Relaxed structures: Fe5Pt

Films of Fe5Pt with (11-20) faces were cut to different thicknesses. Each has the bulk's composition, and bare surfaces. The in-plane lattice was held at the bulk's, and all atoms relaxed.

Fe5Pt (R-3m), spin-polarized, not the ground state, relaxed in PBEsol:
{"group": "R-3m", "cell": {"a": 3.86, "c": 20.139}, "sites": [["Fe", "3a", 0, 0, 0], ["Fe", "6c", 0, 0, 0.1129], ["Fe", "6c", 0, 0, 0.3727], ["Pt", "3b", 0, 0, 0.5]]}

The (11-20) surface of Fe5Pt (R-3m), 3.9 Å film, spin-polarized, not the ground state, relaxed in r2SCAN:
12
Lattice="7.0374 -0.0923 0 -2.1773 6.5608 0 0 0 14.9297" pbc="T T F"
Fe 6.056 0.721 6.399
Fe -1.196 5.748 6.399
Pt 3.519 -0.046 6.499
Fe -1.089 3.28 6.533
Fe 1.489 1.494 6.973
Fe 3.371 4.975 6.973
Fe 4.46 1.694 7.957
Fe 0.4 4.774 7.957
Fe 0 0 8.396
Pt 2.43 3.234 8.431
Fe -0.107 2.467 8.53
Fe 4.967 4.001 8.53

The (11-20) surface of Fe5Pt (R-3m), 3.9 Å film, spin-polarized, not the ground state, relaxed in PBEsol:
12
Lattice="7.0738 -0.0004 0 -2.1056 6.3449 0 0 0 14.9297" pbc="T T F"
Fe 6.057 0.785 6.418
Fe -1.089 5.56 6.418
Pt 3.537 0 6.575
Fe -1.053 3.172 6.582
Fe 1.461 1.482 6.924
Fe 3.508 4.862 6.924
Fe 4.56 1.69 8.006
Fe 0.408 4.655 8.006
Fe 0 0 8.347
Pt 2.484 3.172 8.355
Fe -0.036 2.387 8.512
Fe 5.004 3.957 8.512

The (11-20) surface of Fe5Pt (R-3m), 5.8 Å film, spin-polarized, not the ground state, relaxed in r2SCAN:
18
Lattice="7.0374 -0.0923 0 -2.1773 6.5608 0 0 0 16.8594" pbc="T T F"
Fe -1.089 3.28 6.061
Pt 3.519 -0.046 6.225
Fe 3.573 2.522 6.334
Fe 1.287 3.946 6.334
Fe 5.348 1.252 7.235
Fe -0.488 5.217 7.235
Fe 0 0 8.43
Fe 2.421 0.766 8.43
Fe 0.02 2.691 8.43
Pt 2.43 3.234 8.43
Fe 4.84 3.778 8.43
Fe 2.439 5.703 8.43
Fe 5.348 1.252 9.625
Fe -0.488 5.217 9.625
Fe 3.573 2.522 10.525
Fe 1.287 3.946 10.525
Pt 3.519 -0.046 10.634
Fe -1.089 3.28 10.799

The (11-20) surface of Fe5Pt (R-3m), 5.8 Å film, spin-polarized, not the ground state, relaxed in PBEsol:
18
Lattice="7.0738 -0.0004 0 -2.1056 6.3449 0 0 0 16.8594" pbc="T T F"
Fe -1.053 3.172 6.11
Pt 3.537 0 6.391
Fe 3.705 2.538 6.405
Fe 1.263 3.807 6.405
Fe 5.496 1.27 7.241
Fe -0.528 5.074 7.241
Fe 0 0 8.43
Fe 2.303 0.77 8.43
Fe 0.057 2.671 8.43
Pt 2.484 3.172 8.43
Fe 4.911 3.673 8.43
Fe 2.665 5.574 8.43
Fe 5.496 1.27 9.619
Fe -0.528 5.074 9.619
Pt 3.537 0 10.469
Fe 3.705 2.538 10.454
Fe 1.263 3.807 10.454
Fe -1.053 3.172 10.75

The (11-20) surface of Fe5Pt (R-3m), 7.7 Å film, spin-polarized, not the ground state, relaxed in r2SCAN:
24
Lattice="7.0374 -0.0923 0 -2.1773 6.5608 0 0 0 18.7891" pbc="T T F"
Pt 3.519 -0.046 6.389
Fe -1.089 3.28 6.378
Fe 5.994 0.694 6.49
Fe -1.133 5.775 6.49
Fe 2.229 0.81 8.241
Fe 2.631 5.658 8.241
Fe 4.7 1.64 8.263
Fe 0.048 2.407 8.292
Fe 4.812 4.061 8.292
Fe 0.16 4.828 8.263
Fe 0 0 8.482
Pt 2.43 3.234 8.549
Pt 3.519 -0.046 10.24
Fe -1.089 3.28 10.307
Fe 5.901 0.781 10.497
Fe 1.248 1.548 10.526
Fe 3.72 2.378 10.548
Fe 1.14 4.091 10.548
Fe 3.612 4.921 10.526
Fe -1.041 5.688 10.497
Fe -0.045 2.494 12.299
Fe 4.905 3.974 12.299
Fe 0 0 12.411
Pt 2.43 3.234 12.4

The (11-20) surface of Fe5Pt (R-3m), 7.7 Å film, spin-polarized, not the ground state, relaxed in PBEsol:
24
Lattice="7.0738 -0.0004 0 -2.1056 6.3449 0 0 0 18.7891" pbc="T T F"
Pt 3.537 0 6.415
Fe -1.053 3.172 6.471
Fe 6.005 0.74 6.55
Fe -1.037 5.604 6.55
Fe 2.202 0.787 8.243
Fe 2.766 5.557 8.243
Fe 4.736 1.66 8.294
Fe 0.08 2.334 8.347
Fe 4.889 4.01 8.347
Fe 0.232 4.684 8.294
Fe 0 0 8.501
Pt 2.484 3.172 8.569
Pt 3.537 0 10.22
Fe -1.053 3.172 10.288
Fe 5.941 0.838 10.442
Fe -0.973 5.507 10.442
Fe 1.285 1.512 10.495
Fe 3.819 2.385 10.546
Fe 1.15 3.96 10.546
Fe 3.683 4.833 10.495
Fe 0.016 2.432 12.239
Fe 4.952 3.913 12.239
Fe 0 0 12.318
Pt 2.484 3.172 12.374
